Relaxed structures: MgCd2Zn3Se6

A uniaxial stress strained MgCd2Zn3Se6 along [1-100]. Positive strain is tensile. Indices refer to the conventional cell of the ordered crystal (P31m). On the hexagonal axes of the simpler crystal in which Cd and Mg aren't told apart, [1-100] is of the type <11-20>. The atoms and the rest of the lattice relaxed, so that the only stress is the imposed one.

MgCd2Zn3Se6 (P31m), -1.2% uniaxial strain along [1-100], relaxed in LDA:
{"group": "Cm", "cell": {"a": 7.058, "b": 12.015, "c": 6.745, "beta": 90.01}, "sites": [["Cd", "4b", 0.1663, 0.1667, 0.4883], ["Mg", "2a", 0.1664, 0.5, 0.4895], ["Se", "2a", 0.1693, 0.5, 0.1119], ["Se", "2a", 0.4899, 0.5, 0.6379], ["Se", "4b", 0.0005, 0.3371, 0.6379], ["Se", "4b", 0.1693, 0.1667, 0.1038], ["Zn", "2a", 0.4993, 0.5, 0.9948], ["Zn", "4b", 0.0015, 0.3341, 0.9949]]}

MgCd2Zn3Se6 (P31m), +1.2% uniaxial strain along [1-100], relaxed in LDA:
{"group": "Cm", "cell": {"a": 6.983, "b": 12.306, "c": 6.711, "beta": 90.01}, "sites": [["Cd", "4b", 0.0003, 0.3334, 0.5103], ["Mg", "2a", 0.0003, 0, 0.5091], ["Se", "2a", 0.3292, 0, 0.3634], ["Se", "2a", 0.4973, 0.5, 0.8889], ["Se", "4b", 0.34, 0.3367, 0.3634], ["Se", "4b", 0.4974, 0.1667, 0.8972], ["Zn", "2a", 0.3311, 0, 0.0041], ["Zn", "4b", 0.3333, 0.334, 0.0043]]}

MgCd2Zn3Se6 (P31m), +2.4% uniaxial strain along [1-100], relaxed in LDA:
{"group": "Cm", "cell": {"a": 6.944, "b": 12.452, "c": 6.694, "beta": 90.02}, "sites": [["Cd", "4b", 0.0011, 0.3335, 0.5096], ["Mg", "2a", 0.0008, 0, 0.5084], ["Se", "2a", 0.3325, 0, 0.364], ["Se", "2a", 0.4943, 0.5, 0.8893], ["Se", "4b", 0.3436, 0.3365, 0.3641], ["Se", "4b", 0.4944, 0.1667, 0.8976], ["Zn", "2a", 0.3298, 0, 0.0037], ["Zn", "4b", 0.3321, 0.334, 0.004]]}

MgCd2Zn3Se6 (P31m), +2.4% uniaxial strain along [1-100], other dimensions held, relaxed in LDA:
{"group": "Cm", "cell": {"a": 7.021, "b": 12.452, "c": 6.728, "beta": 90.0}, "sites": [["Cd", "4b", 0.3327, 0.3334, 0.4908], ["Mg", "2a", 0.3329, 0, 0.4921], ["Se", "2a", 0.0026, 0, 0.6357], ["Se", "2a", 0.337, 0, 0.1106], ["Se", "4b", 0.3369, 0.3333, 0.1027], ["Se", "4b", 0.4922, 0.1636, 0.6357], ["Zn", "2a", 0.0027, 0, 0.9959], ["Zn", "4b", 0.0006, 0.334, 0.9957]]}
